Crystal record: La2Ir6Zn (P-3m1)

La2Ir6Zn was built from La2Pt6Zn (P-3m1) by replacing Pt by Ir.

How was it computed?
VASP relaxed the cell in r2SCAN, with PBE PAW potentials (Zn, La, Ir), a 450 eV cutoff, Gaussian smearing of 0.1 eV. That geometry also served for the hybrid HSE06 (VASP). A copy was also relaxed with PBEsol (GPAW) and the machine-learned potential PET-OMAD-S.

Computing times, on virtual CPUs of a shared Intel Xeon server
Method | k-points | One run
r2SCAN (VASP) | 6×6×5 | not given
PBEsol (GPAW) | 6×6×5 | 16 min on 4 CPUs
MGGAC (VASP) | 6×6×5 | not given
r2SCAN+rVV10 (VASP) | 6×6×5 | not given
HSE06 (VASP) | 6×6×6 | not given
PET-OMAD-S | n/a | under 1 s on 1 CPU
One run is the wall time to compute the 9-atom cell from scratch, at fixed geometry with those k-points, plus any analysis of its bands, orbitals and charges, which differs between methods. HSE06 (VASP) takes its exact exchange from every second k-point along each axis.

HSE06 tends to make a metal's bands too wide and its moments too large, so a GGA is often nearer to measurement. The density of states is a broadened average over interpolated bands, and can be 20% or more from the value at the Fermi level itself.

Where are the atoms?
The crystal is trigonal (P-3m1). Its primitive cell in extended XYZ format, in Å:
9
Lattice="5.5918 0 0 -2.7959 4.8426 0 0 0 6.1494" pbc="T T T"
Zn 0 0 0
La 0 3.228 1.001
La 2.796 1.614 5.149
Ir -1.301 3.98 4.083
Ir 4.097 0.863 2.067
Ir 0 1.726 4.083
Ir 2.796 3.117 2.067
Ir 1.301 3.98 4.083
Ir 1.495 0.863 2.067

What does the calculation predict?
Property | r2SCAN | HSE06 | PBEsol | PET-OMAD-S
Formation energy (eV/atom) | −0.378 | n/a | −0.244 | −0.206
Volume per atom (Å³) | 18.50 | n/a | 17.99 | 18.20
Bulk modulus (GPa) | n/a | n/a | n/a | 144
Density of states within 0.4 eV of E_F (states/eV per atom) | 0.78 | 0.43 | 0.90 | n/a

It has no band gap in r2SCAN, and the states at the Fermi level are mainly Ir d. It has none in HSE06 either.

What is known of its stability?
At 0 K, PET-OMAD-S finds no imaginary vibration in a supercell of 72 atoms.